Relaxed structures: BiSbSe3

Sheets with different numbers of (0001) layers were taken from layered BiSbSe3, stacked as in the bulk. Each sheet stands free in vacuum, and its atoms and in-plane lattice relaxed.

A sheet of BiSbSe3 (R3m), 1 layer, relaxed in PBE+D3(BJ) (VASP):
5
Lattice="4.0626 0 0 -2.0313 3.5183 0 0 0 19.9226" pbc="T T F"
Se 0 2.346 6.473
Sb 2.031 1.173 8.011
Se 0 0 9.863
Bi 0 2.346 11.83
Se 2.031 1.173 13.449

A sheet of BiSbSe3 (R3m), 2 layers, relaxed in PBE+D3(BJ) (VASP):
10
Lattice="4.0719 0 0 -2.036 3.5264 0 0 0 29.3336" pbc="T T F"
Se 0 2.351 6.455
Sb 2.036 1.175 7.983
Se 0 0 9.834
Bi 0 2.351 11.787
Se 2.036 1.175 13.41
Se 0 0 15.924
Sb 0 2.351 17.464
Se 2.036 1.175 19.302
Bi 0 0 21.268
Se 0 2.351 22.88
